Relaxed structures: Mg2CdZnO4

One point defect at a time was put into Mg2CdZnO4: Zn vacancy; Cd vacancy; Mg-on-Cd antisite. The perfect cell has 32 atoms. Its lattice was held, and the atoms relaxed.

A neutral Zn vacancy in Mg2CdZnO4 (R-3m), 32-atom cell, spin-polarized, relaxed in PBEsol (VASP):
{"group": "R-3m", "cell": {"a": 6.145, "c": 30.38}, "sites": [["Cd", "3b", 0, 0, 0.5], ["Cd", "9d", 0, 0.5, 0.5], ["Mg", "6c", 0, 0, 0.2532], ["Mg", "18h", 0.0067, 0.5034, 0.7432], ["O", "6c", 0, 0, 0.1155], ["O", "6c", 0, 0, 0.3744], ["O", "18h", 0.0009, 0.5004, 0.1175], ["O", "18h", 0.0209, 0.5105, 0.3745], ["Zn", "9e", 0, 0.5, 0]]}

A neutral Cd vacancy in Mg2CdZnO4 (R-3m), 32-atom cell, spin-polarized, relaxed in PBEsol (VASP):
{"group": "R-3m", "cell": {"a": 6.145, "c": 30.38}, "sites": [["Cd", "9e", 0, 0.5, 0], ["Mg", "6c", 0, 0, 0.246], ["Mg", "18h", 0.0064, 0.5032, 0.751], ["O", "6c", 0, 0, 0.1252], ["O", "6c", 0, 0, 0.3838], ["O", "18h", 0.0003, 0.5002, 0.8728], ["O", "18h", 0.0133, 0.5067, 0.3838], ["Zn", "3b", 0, 0, 0.5], ["Zn", "9d", 0, 0.5, 0.5]]}

A neutral Mg-on-Cd antisite in Mg2CdZnO4 (R-3m), 32-atom cell, relaxed in PBEsol (VASP):
{"group": "R-3m", "cell": {"a": 6.145, "c": 30.38}, "sites": [["Cd", "9e", 0, 0.5, 0], ["Mg", "3a", 0, 0, 0], ["Mg", "6c", 0, 0, 0.2473], ["Mg", "18h", 0.0012, 0.5006, 0.7532], ["O", "6c", 0, 0, 0.126], ["O", "6c", 0, 0, 0.3834], ["O", "18h", 0.0018, 0.5009, 0.8746], ["O", "18h", 0.0149, 0.5074, 0.62], ["Zn", "3b", 0, 0, 0.5], ["Zn", "9d", 0, 0.5, 0.5]]}
